Relaxed structures: Ca3Ga2O5Cl2

A uniaxial stress strained Ca3Ga2O5Cl2 along [110]. Positive strain is tensile. Indices refer to the conventional cell of the ordered crystal (I4/mmm). The atoms and the rest of the lattice relaxed, so that the only stress is the imposed one.

Ca3Ga2O5Cl2 (I4/mmm), -2% uniaxial strain along [110], relaxed in PBE+D3(BJ) (VASP):
{"group": "Fmmm", "cell": {"a": 5.307, "b": 5.43, "c": 23.384}, "sites": [["Ca", "4b", 0, 0, 0.5], ["Ca", "8i", 0, 0, 0.3439], ["Cl", "8i", 0, 0, 0.2052], ["Ga", "8i", 0, 0, 0.0806], ["O", "4a", 0, 0, 0], ["O", "16j", 0.25, 0.25, 0.0936]]}

Ca3Ga2O5Cl2 (I4/mmm), -1% uniaxial strain along [110], relaxed in PBE+D3(BJ) (VASP):
{"group": "Fmmm", "cell": {"a": 5.362, "b": 5.423, "c": 23.258}, "sites": [["Ca", "4b", 0, 0, 0.5], ["Ca", "8i", 0, 0, 0.3437], ["Cl", "8i", 0, 0, 0.2054], ["Ga", "8i", 0, 0, 0.081], ["O", "4a", 0, 0, 0], ["O", "16j", 0.25, 0.25, 0.0937]]}

Ca3Ga2O5Cl2 (I4/mmm), +1% uniaxial strain along [110], relaxed in PBE+D3(BJ) (VASP):
{"group": "Fmmm", "cell": {"a": 5.409, "b": 5.47, "c": 23.034}, "sites": [["Ca", "4b", 0, 0, 0.5], ["Ca", "8i", 0, 0, 0.3435], ["Cl", "8i", 0, 0, 0.2058], ["Ga", "8i", 0, 0, 0.0815], ["O", "4a", 0, 0, 0], ["O", "16j", 0.25, 0.25, 0.0938]]}

Ca3Ga2O5Cl2 (I4/mmm), +2% uniaxial strain along [110], relaxed in PBE+D3(BJ) (VASP):
{"group": "Fmmm", "cell": {"a": 5.403, "b": 5.524, "c": 22.932}, "sites": [["Ca", "4b", 0, 0, 0.5], ["Ca", "8i", 0, 0, 0.3435], ["Cl", "8i", 0, 0, 0.2059], ["Ga", "8i", 0, 0, 0.0817], ["O", "4a", 0, 0, 0], ["O", "16j", 0.25, 0.25, 0.0939]]}

Ca3Ga2O5Cl2 (I4/mmm), +2% uniaxial strain along [110], other dimensions held, relaxed in PBE+D3(BJ) (VASP):
{"group": "Fmmm", "cell": {"a": 5.416, "b": 5.524, "c": 23.143}, "sites": [["Ca", "4b", 0, 0, 0.5], ["Ca", "8i", 0, 0, 0.3445], ["Cl", "8i", 0, 0, 0.205], ["Ga", "8i", 0, 0, 0.0812], ["O", "4a", 0, 0, 0], ["O", "16j", 0.25, 0.25, 0.0933]]}
